Relaxed structures: IrPdGe

In IrPdGe, one Ge atom in 9 (next to 3 Ir and 6 Pd) was replaced by Al, Si or As. All runs used one cell of 27 atoms, in which the atoms and the lattice relaxed.

IrPdGe (P31m), relaxed in PBE (VASP):
{"group": "P31m", "cell": {"a": 6.473, "c": 3.833}, "sites": [["Ge", "1a", 0, 0, 0.4999], ["Ge", "2b", "1/3", "2/3", 0.0003], ["Ir", "3c", 0, 0.7406, 0.9997], ["Pd", "3c", 0, 0.4057, 0.5001]]}

Al substituting for Ge (next to 3 Ir and 6 Pd) in IrPdGe (P31m), 1 in 9, relaxed in PBE (VASP):
{"group": "R3", "cell": {"a": 11.235, "c": 11.43}, "sites": [["Al", "3a", 0, 0, 0.004], ["Ge", "3a", 0, 0, 0.3332], ["Ge", "3a", 0, 0, 0.6622], ["Ge", "9b", 0.0002, 0.6654, 0.666], ["Ge", "9b", 0.0026, 0.3348, 0.5003], ["Ir", "9b", 0.1704, 0.4135, 0.6693], ["Ir", "9b", 0.1724, 0.4189, 0.9997], ["Ir", "9b", 0.1747, 0.4186, 0.3315], ["Pd", "9b", 0.0603, 0.8751, 0.837], ["Pd", "9b", 0.0629, 0.8705, 0.1643], ["Pd", "9b", 0.0634, 0.8634, 0.4987]]}

Si substituting for Ge (next to 3 Ir and 6 Pd) in IrPdGe (P31m), 1 in 9, relaxed in PBE (VASP):
{"group": "R3", "cell": {"a": 11.18, "c": 11.49}, "sites": [["Ge", "3a", 0, 0, 0.6785], ["Ge", "3a", 0, 0, 0.9873], ["Ge", "9b", 0.0019, 0.6671, 0.9998], ["Ge", "9b", 0.0028, 0.3418, 0.8335], ["Ir", "9b", 0.1722, 0.4183, 0.6604], ["Ir", "9b", 0.1727, 0.4184, 0.3392], ["Ir", "9b", 0.1768, 0.4263, 0.0008], ["Pd", "9b", 0.0589, 0.8744, 0.1651], ["Pd", "9b", 0.0604, 0.8771, 0.5018], ["Pd", "9b", 0.0671, 0.8554, 0.8329], ["Si", "3a", 0, 0, 0.3337]]}

As substituting for Ge (next to 3 Ir and 6 Pd) in IrPdGe (P31m), 1 in 9, relaxed in PBE (VASP):
{"group": "R3", "cell": {"a": 11.205, "c": 11.525}, "sites": [["As", "3a", 0, 0, 0.3315], ["Ge", "3a", 0, 0, 0.0018], ["Ge", "3a", 0, 0, 0.6648], ["Ge", "9b", 0.0008, 0.6668, 0.6666], ["Ge", "9b", 0.0018, 0.3341, 0.5002], ["Ir", "9b", 0.1719, 0.421, 0.6685], ["Ir", "9b", 0.1731, 0.4208, 0.3328], ["Ir", "9b", 0.1749, 0.4248, 0.9993], ["Pd", "9b", 0.0619, 0.8653, 0.8338], ["Pd", "9b", 0.0632, 0.8584, 0.5014], ["Pd", "9b", 0.0645, 0.8591, 0.1647]]}
